Computed properties of AgAu4In5 (Pm)

This crystal was modelled from AgIn (Pm; itself made from Ag by substitution) by replacing 80% of the Ag by Au in an ordered pattern.

How was it computed?
The geometry is from r2SCAN (VASP, 450 eV cutoff) under symmetry constraints. Values from PBEsol (VASP) and the machine-learned potential PET-MAD-S 1.6 follow a separate relaxation.

Computing times, on virtual CPUs of a shared Intel Xeon server
Method | k-points | One run
r2SCAN (VASP) | 6×7×4 | 4.5 min on 6 CPUs
PBEsol (VASP) | 6×7×4 | 4.6 min on 2 CPUs
PET-MAD-S 1.6 | n/a | under 1 s on 1 CPU
One run is the wall time to compute the 10-atom cell from scratch, at fixed geometry with those k-points, plus any analysis of its bands, orbitals and charges, which differs between methods.

An atom moved by 0.8 Å as the cell relaxed, so its bonds may not be those that it was built with. The cell's proportions changed by 46% as it relaxed. The density of states is a broadened average over interpolated bands, and can be 20% or more from the value at the Fermi level itself.

What does the calculation predict?
Property | r2SCAN | PBEsol | PET-MAD-S 1.6
Formation energy (eV/atom) | −0.171 | −0.137 | −0.169
Volume per atom (Å³) | 21.77 | 21.01 | 22.07
Bulk modulus (GPa) | n/a | n/a | 57
Density of states within 0.4 eV of E_F (states/eV per atom) | 0.32 | 0.33 | n/a

It has no band gap in r2SCAN.

What is known of its stability?
At 0 K, PET-MAD-S 1.6 finds a vibration that is very soft or unstable.

Where are the atoms?
The crystal is monoclinic (Pm). Its primitive cell in POSCAR format:
AgAu4In5
1.0
6.8329 0 0.2343
0 4.0298 0
-2.8537 0 7.8094
Au Ag In
4 1 5
Direct
0.8103 0 0.195
0.3066 0 0.0227
0.1058 0.5 0.7784
0.5919 0.5 0.618
0.8395 0 0.8434
0.5791 0.5 0.959
0.2887 0 0.6399
0.8904 0.5 0.4428
0.498 0 0.3642
0.0896 0.5 0.1366